Relaxed structures: GeSi6

In GeSi6, one Ge atom in 8 was replaced by Al or Sn. All runs used one cell of 56 atoms, in which the atoms and the lattice relaxed.

Al substituting for Ge in GeSi6 (R-3m), 1 in 8, spin-polarized, relaxed in r2SCAN:
{"group": "R3m", "cell": {"a": 7.742, "c": 66.516}, "sites": [["Al", "3a", 0, 0, 0.7685], ["Ge", "3a", 0, 0, 0.2328], ["Ge", "9b", 0.0004, 0.5002, 0.2324], ["Ge", "9b", 0.1673, 0.3346, 0.1011], ["Si", "3a", 0, 0, 0.0531], ["Si", "3a", 0, 0, 0.0886], ["Si", "3a", 0, 0, 0.1968], ["Si", "3a", 0, 0, 0.3385], ["Si", "3a", 0, 0, 0.3738], ["Si", "3a", 0, 0, 0.4823], ["Si", "3a", 0, 0, 0.5178], ["Si", "3a", 0, 0, 0.6254], ["Si", "3a", 0, 0, 0.6608], ["Si", "3a", 0, 0, 0.8048], ["Si", "3a", 0, 0, 0.9113], ["Si", "3a", 0, 0, 0.9466], ["Si", "9b", 0.0001, 0.5001, 0.1962], ["Si", "9b", 0.0005, 0.5003, 0.804], ["Si", "9b", 0.0006, 0.5003, 0.6251], ["Si", "9b", 0.0008, 0.5004, 0.6605], ["Si", "9b", 0.0022, 0.5011, 0.088], ["Si", "9b", 0.0025, 0.5013, 0.0528], ["Si", "9b", 0.1668, 0.3335, 0.7079], ["Si", "9b", 0.1668, 0.3336, 0.816], ["Si", "9b", 0.1669, 0.3338, 0.6724], ["Si", "9b", 0.1669, 0.3339, 0.2802], ["Si", "9b", 0.167, 0.334, 0.2449], ["Si", "9b", 0.1677, 0.3355, 0.8515]]}

Al substituting for Ge in GeSi6 (R-3m), 1 in 8, spin-polarized, relaxed in PBEsol:
{"group": "R3m", "cell": {"a": 7.728, "c": 66.393}, "sites": [["Al", "3a", 0, 0, 0.7685], ["Ge", "3a", 0, 0, 0.2329], ["Ge", "9b", 0.0004, 0.5002, 0.2323], ["Ge", "9b", 0.1675, 0.335, 0.101], ["Si", "3a", 0, 0, 0.0531], ["Si", "3a", 0, 0, 0.0885], ["Si", "3a", 0, 0, 0.1969], ["Si", "3a", 0, 0, 0.3385], ["Si", "3a", 0, 0, 0.3737], ["Si", "3a", 0, 0, 0.4822], ["Si", "3a", 0, 0, 0.5178], ["Si", "3a", 0, 0, 0.6254], ["Si", "3a", 0, 0, 0.6609], ["Si", "3a", 0, 0, 0.8049], ["Si", "3a", 0, 0, 0.9113], ["Si", "3a", 0, 0, 0.9466], ["Si", "9b", 0.0001, 0.5001, 0.1961], ["Si", "9b", 0.0006, 0.5003, 0.804], ["Si", "9b", 0.0007, 0.5004, 0.6251], ["Si", "9b", 0.001, 0.5005, 0.6605], ["Si", "9b", 0.0015, 0.5007, 0.0879], ["Si", "9b", 0.0027, 0.5013, 0.0527], ["Si", "9b", 0.1668, 0.3335, 0.7079], ["Si", "9b", 0.1669, 0.3338, 0.6725], ["Si", "9b", 0.1669, 0.3339, 0.816], ["Si", "9b", 0.167, 0.334, 0.2803], ["Si", "9b", 0.1671, 0.3343, 0.2449], ["Si", "9b", 0.1679, 0.3358, 0.8515]]}

Sn substituting for Ge in GeSi6 (R-3m), 1 in 8, relaxed in r2SCAN:
{"group": "R3m", "cell": {"a": 7.767, "c": 66.476}, "sites": [["Ge", "3a", 0, 0, 0.267], ["Ge", "9b", 0, 0.5, 0.7324], ["Ge", "9b", 0.1669, 0.3337, 0.6009], ["Si", "3a", 0, 0, 0.0177], ["Si", "3a", 0, 0, 0.1264], ["Si", "3a", 0, 0, 0.1617], ["Si", "3a", 0, 0, 0.303], ["Si", "3a", 0, 0, 0.4115], ["Si", "3a", 0, 0, 0.447], ["Si", "3a", 0, 0, 0.5534], ["Si", "3a", 0, 0, 0.5887], ["Si", "3a", 0, 0, 0.6938], ["Si", "3a", 0, 0, 0.8391], ["Si", "3a", 0, 0, 0.8746], ["Si", "3a", 0, 0, 0.9821], ["Si", "9b", 0.0003, 0.5002, 0.1609], ["Si", "9b", 0.0003, 0.5002, 0.1254], ["Si", "9b", 0.0004, 0.5002, 0.696], ["Si", "9b", 0.0006, 0.5003, 0.553], ["Si", "9b", 0.0008, 0.5004, 0.5884], ["Si", "9b", 0.0024, 0.5012, 0.9817], ["Si", "9b", 0.0032, 0.5016, 0.0172], ["Si", "9b", 0.1668, 0.3336, 0.6371], ["Si", "9b", 0.1671, 0.3341, 0.2083], ["Si", "9b", 0.1672, 0.3343, 0.1728], ["Si", "9b", 0.1682, 0.3364, 0.7808], ["Si", "9b", 0.1737, 0.3475, 0.7456], ["Sn", "3a", 0, 0, 0.7321]]}

Sn substituting for Ge in GeSi6 (R-3m), 1 in 8, relaxed in PBEsol:
{"group": "R3m", "cell": {"a": 7.755, "c": 66.333}, "sites": [["Ge", "3a", 0, 0, 0.233], ["Ge", "9b", 0.0001, 0.5001, 0.7676], ["Ge", "9b", 0.0004, 0.5002, 0.2324], ["Si", "3a", 0, 0, 0.053], ["Si", "3a", 0, 0, 0.0884], ["Si", "3a", 0, 0, 0.197], ["Si", "3a", 0, 0, 0.3383], ["Si", "3a", 0, 0, 0.3735], ["Si", "3a", 0, 0, 0.4823], ["Si", "3a", 0, 0, 0.5179], ["Si", "3a", 0, 0, 0.6254], ["Si", "3a", 0, 0, 0.6609], ["Si", "3a", 0, 0, 0.8063], ["Si", "3a", 0, 0, 0.9113], ["Si", "3a", 0, 0, 0.9466], ["Si", "9b", 0.0003, 0.5001, 0.1962], ["Si", "9b", 0.0009, 0.5004, 0.6251], ["Si", "9b", 0.0012, 0.5006, 0.6605], ["Si", "9b", 0.0031, 0.5016, 0.0524], ["Si", "9b", 0.0142, 0.5071, 0.0877], ["Si", "9b", 0.1668, 0.3337, 0.6724], ["Si", "9b", 0.1668, 0.3337, 0.708], ["Si", "9b", 0.1669, 0.3337, 0.1373], ["Si", "9b", 0.167, 0.334, 0.2804], ["Si", "9b", 0.1672, 0.3343, 0.245], ["Si", "9b", 0.168, 0.3359, 0.8516], ["Si", "9b", 0.1684, 0.3368, 0.8162], ["Sn", "3a", 0, 0, 0.7679]]}
